Relaxed structures: PbSnS2

In PbSnS2, every Sn atom was replaced by Ge, Cd or Hg. Each began in the structure of PbSnS2, and the atoms and the lattice relaxed within its symmetry.

PbSnS2 (Amm2), relaxed in rev-vdW-DF2 (VASP):
{"group": "Amm2", "cell": {"a": 4.177, "b": 4.106, "c": 11.574}, "sites": [["Pb", "2b", 0.5, 0, 0.8804], ["S", "2a", 0, 0, 0.3503], ["S", "2b", 0.5, 0, 0.6404], ["Sn", "2a", 0, 0, 0.129]]}

PbSnS2 (Amm2), relaxed in SCAN+rVV10 (VASP):
{"group": "Amm2", "cell": {"a": 4.144, "b": 4.108, "c": 11.635}, "sites": [["Pb", "2b", 0.5, 0, 0.8792], ["S", "2a", 0, 0, 0.3471], ["S", "2b", 0.5, 0, 0.6442], ["Sn", "2a", 0, 0, 0.1296]]}

PbSnS2 (Amm2), relaxed in r2SCAN+rVV10+SOC (our DFT code):
{"group": "Amm2", "cell": {"a": 4.141, "b": 4.104, "c": 11.651}, "sites": [["Pb", "2b", 0.5, 0, 0.8789], ["S", "2a", 0, 0, 0.3464], ["S", "2b", 0.5, 0, 0.6451], ["Sn", "2a", 0, 0, 0.1296]]}

PbSnS2 (Amm2), relaxed in vdW-DF-C09 (SIESTA):
{"group": "Amm2", "cell": {"a": 4.197, "b": 4.091, "c": 11.466}, "sites": [["Pb", "2b", 0.5, 0, 0.8819], ["S", "2a", 0, 0, 0.3531], ["S", "2b", 0.5, 0, 0.6374], ["Sn", "2a", 0, 0, 0.1276]]}

PbGeS2 (Amm2), unstable to distortion according to a learned potential, relaxed in r2SCAN+rVV10 (our DFT code):
{"group": "Amm2", "cell": {"a": 4.052, "b": 3.983, "c": 11.188}, "sites": [["Ge", "2a", 0, 0, 0.1355], ["Pb", "2b", 0.5, 0, 0.8887], ["S", "2a", 0, 0, 0.34], ["S", "2b", 0.5, 0, 0.6357]]}

PbGeS2 (Amm2), unstable to distortion according to a learned potential, relaxed in rVV10 (our DFT code):
{"group": "Amm2", "cell": {"a": 4.154, "b": 4.053, "c": 11.388}, "sites": [["Ge", "2a", 0, 0, 0.137], ["Pb", "2b", 0.5, 0, 0.8862], ["S", "2a", 0, 0, 0.3429], ["S", "2b", 0.5, 0, 0.634]]}

PbGeS2 (Amm2), unstable to distortion according to a learned potential, relaxed in rev-vdW-DF2 (VASP):
{"group": "Amm2", "cell": {"a": 4.085, "b": 3.987, "c": 11.183}, "sites": [["Ge", "2a", 0, 0, 0.1344], ["Pb", "2b", 0.5, 0, 0.8893], ["S", "2a", 0, 0, 0.3432], ["S", "2b", 0.5, 0, 0.6332]]}

PbGeS2 (Amm2), unstable to distortion according to a learned potential, relaxed in SCAN+rVV10 (VASP):
{"group": "Amm2", "cell": {"a": 4.038, "b": 3.985, "c": 11.246}, "sites": [["Ge", "2a", 0, 0, 0.1355], ["Pb", "2b", 0.5, 0, 0.8867], ["S", "2a", 0, 0, 0.3404], ["S", "2b", 0.5, 0, 0.6374]]}

PbGeS2 (Amm2), unstable to distortion according to a learned potential, relaxed in r2SCAN+rVV10+SOC (our DFT code):
{"group": "Amm2", "cell": {"a": 4.043, "b": 3.992, "c": 11.219}, "sites": [["Ge", "2a", 0, 0, 0.1357], ["Pb", "2b", 0.5, 0, 0.8862], ["S", "2a", 0, 0, 0.3402], ["S", "2b", 0.5, 0, 0.6379]]}

PbCdS2 (Amm2), unstable to distortion according to a learned potential, relaxed in r2SCAN+rVV10 (our DFT code):
{"group": "Amm2", "cell": {"a": 4.079, "b": 3.924, "c": 11.815}, "sites": [["Cd", "2a", 0, 0, 0.1419], ["Pb", "2b", 0.5, 0, 0.8741], ["S", "2a", 0, 0, 0.355], ["S", "2b", 0.5, 0, 0.629]]}

PbCdS2 (Amm2), unstable to distortion according to a learned potential, relaxed in rVV10 (our DFT code):
{"group": "Amm2", "cell": {"a": 4.158, "b": 3.985, "c": 11.967}, "sites": [["Cd", "2a", 0, 0, 0.1425], ["Pb", "2b", 0.5, 0, 0.8756], ["S", "2a", 0, 0, 0.3556], ["S", "2b", 0.5, 0, 0.6264]]}

PbCdS2 (Amm2), unstable to distortion according to a learned potential, relaxed in rev-vdW-DF2 (VASP):
{"group": "Amm2", "cell": {"a": 4.129, "b": 3.928, "c": 11.728}, "sites": [["Cd", "2a", 0, 0, 0.1418], ["Pb", "2b", 0.5, 0, 0.8752], ["S", "2a", 0, 0, 0.3578], ["S", "2b", 0.5, 0, 0.6253]]}

PbCdS2 (Amm2), unstable to distortion according to a learned potential, relaxed in SCAN+rVV10 (VASP):
{"group": "Amm2", "cell": {"a": 4.071, "b": 3.932, "c": 11.867}, "sites": [["Cd", "2a", 0, 0, 0.1432], ["Pb", "2b", 0.5, 0, 0.8722], ["S", "2a", 0, 0, 0.3554], ["S", "2b", 0.5, 0, 0.6292]]}

PbCdS2 (Amm2), unstable to distortion according to a learned potential, relaxed in r2SCAN+rVV10+SOC (our DFT code):
{"group": "Amm2", "cell": {"a": 4.068, "b": 3.929, "c": 11.812}, "sites": [["Cd", "2a", 0, 0, 0.1417], ["Pb", "2b", 0.5, 0, 0.8725], ["S", "2a", 0, 0, 0.3554], ["S", "2b", 0.5, 0, 0.6304]]}

PbHgS2 (Amm2), unstable to distortion according to a learned potential, relaxed in r2SCAN+rVV10 (our DFT code):
{"group": "Amm2", "cell": {"a": 3.845, "b": 3.764, "c": 13.441}, "sites": [["Hg", "2a", 0, 0, 0.1501], ["Pb", "2b", 0.5, 0, 0.9154], ["S", "2a", 0, 0, 0.338], ["S", "2b", 0.5, 0, 0.5964]]}

PbHgS2 (Amm2), unstable to distortion according to a learned potential, relaxed in rVV10 (our DFT code):
{"group": "Amm2", "cell": {"a": 3.952, "b": 3.835, "c": 13.584}, "sites": [["Hg", "2a", 0, 0, 0.1506], ["Pb", "2b", 0.5, 0, 0.9148], ["S", "2a", 0, 0, 0.3398], ["S", "2b", 0.5, 0, 0.5948]]}

PbHgS2 (Amm2), unstable to distortion according to a learned potential, relaxed in SCAN+rVV10 (VASP):
{"group": "Amm2", "cell": {"a": 3.839, "b": 3.762, "c": 13.451}, "sites": [["Hg", "2a", 0, 0, 0.1503], ["Pb", "2b", 0.5, 0, 0.9154], ["S", "2a", 0, 0, 0.3381], ["S", "2b", 0.5, 0, 0.5963]]}

PbHgS2 (Amm2), unstable to distortion according to a learned potential, relaxed in r2SCAN+rVV10+SOC (our DFT code):
{"group": "Amm2", "cell": {"a": 3.822, "b": 3.754, "c": 13.459}, "sites": [["Hg", "2a", 0, 0, 0.1501], ["Pb", "2b", 0.5, 0, 0.9155], ["S", "2a", 0, 0, 0.3373], ["S", "2b", 0.5, 0, 0.5971]]}

PbHgS2 (Amm2), unstable to distortion according to a learned potential, relaxed in vdW-DF-C09 (SIESTA):
{"group": "Amm2", "cell": {"a": 3.86, "b": 3.776, "c": 13.333}, "sites": [["Hg", "2a", 0, 0, 0.1478], ["Pb", "2b", 0.5, 0, 0.9159], ["S", "2a", 0, 0, 0.3387], ["S", "2b", 0.5, 0, 0.5976]]}

PbHgS2 (Amm2), held on the lattice of PbSnS2, relaxed in r2SCAN+rVV10 (our DFT code):
{"group": "Amm2", "cell": {"a": 4.146, "b": 4.101, "c": 11.642}, "sites": [["Hg", "2a", 0, 0, 0.1423], ["Pb", "2b", 0.5, 0, 0.8706], ["S", "2a", 0, 0, 0.3605], ["S", "2b", 0.5, 0, 0.6266]]}

PbHgS2 (Amm2), held on the lattice of PbSnS2, relaxed in rVV10 (our DFT code):
{"group": "Amm2", "cell": {"a": 4.242, "b": 4.168, "c": 11.808}, "sites": [["Hg", "2a", 0, 0, 0.1417], ["Pb", "2b", 0.5, 0, 0.8718], ["S", "2a", 0, 0, 0.3616], ["S", "2b", 0.5, 0, 0.6249]]}

PbHgS2 (Amm2), held on the lattice of PbSnS2, relaxed in rev-vdW-DF2 (VASP):
{"group": "Amm2", "cell": {"a": 4.176, "b": 4.106, "c": 11.575}, "sites": [["Hg", "2a", 0, 0, 0.1412], ["Pb", "2b", 0.5, 0, 0.8722], ["S", "2a", 0, 0, 0.3637], ["S", "2b", 0.5, 0, 0.6229]]}

PbHgS2 (Amm2), held on the lattice of PbSnS2, relaxed in SCAN+rVV10 (VASP):
{"group": "Amm2", "cell": {"a": 4.144, "b": 4.109, "c": 11.633}, "sites": [["Hg", "2a", 0, 0, 0.1429], ["Pb", "2b", 0.5, 0, 0.8693], ["S", "2a", 0, 0, 0.361], ["S", "2b", 0.5, 0, 0.6268]]}

PbHgS2 (Amm2), held on the lattice of PbSnS2, relaxed in r2SCAN+rVV10+SOC (our DFT code):
{"group": "Amm2", "cell": {"a": 4.141, "b": 4.104, "c": 11.651}, "sites": [["Hg", "2a", 0, 0, 0.1432], ["Pb", "2b", 0.5, 0, 0.8689], ["S", "2a", 0, 0, 0.3603], ["S", "2b", 0.5, 0, 0.6276]]}
